MgLa2Ni9 (R3m)

The starting structure is Materials Project mp-1223423.

Method
VASP relaxed the atoms and the lattice in PBE, with PBE PAW potentials (Mg, Ni_pv, La), a 520 eV cutoff, Gaussian smearing of 0.1 eV and 6×6×6 k-points along the computed cell's own vectors. The spins are collinear and spin–orbit coupling is left out, so no moment has an orbital part. An atom's moment is the part within a sphere round it, so the atoms' moments needn't add up to the cell's. In a test, a search of spin orders like the one below ended with antiparallel spins for three in four known antiferromagnets, and with parallel ones for seven in eight ferromagnets.

Computing times, on virtual CPUs of a shared server
Method | k-points | Work | Runs | Total CPU time
PBE (VASP) | 6×6×6 | 1 cell of 12 atoms, relaxed | 6 | 25 h
A total includes any relaxation, mostly from another method's geometry, and further runs for band edges, spin states, other properties or references, whose cells and meshes can differ.

The PBE formation energy is against the pure elements, each relaxed by the same method, and has no fitted corrections. In a test on known compounds, such values lay typically 0.05 eV per atom from measured enthalpies, and over 0.18 in one case of ten. It doesn't show whether the crystal is stable against other compounds.

Results
Property | Method and value
Net spin moment of the 12-atom cell | PBE gives 1.57 μB
Formation energy | PBE gives −0.296 eV/atom
Volume | PBE gives 14.54 Å³ per atom

In PBE the state given has parallel spins, and no gap or one of under 0.1 eV. Its spins started with sizes of 1.5 μB on Ni. The crystal was first relaxed from a start with parallel spins, and two other patterns of signs were then tried at that geometry. The first state is the one given. The nearest other had no atom with a moment of 0.1 μB or more, with a net moment of 0.00 μB for this cell, and lay 3 meV per atom of Ni above it. So small a difference leaves the true order open. The relaxation kept the symmetry of the atoms and their starting spins. Any distortions of under 0.02 Å were then averaged out.

Structure
The crystal is trigonal, R3m (No. 160, hexagonal axes), with a = 4.999 Å, c = 24.187 Å. These and the sites are of the conventional cell, and the computed one has 12 atoms.

Element | Site | Position | Spin moment in PBE (μB)
Mg | 3a | 0, 0, 0.1386 | 0.00
Ni | 3a | 0, 0, 2/3 | 0.23
Ni | 3a | 0, 0, 0.3325 | 0.24
Ni | 9b | 0.1658, 0.3315, 0.2505 | 0.18
Ni | 9b | 0.0006, 0.5003, 0.0833 | 0.22
Ni | 3a | 0, 0, 0.4988 | 0.15
La | 3a | 0, 0, 0.0042 | −0.04
La | 3a | 0, 0, 0.8579 | −0.04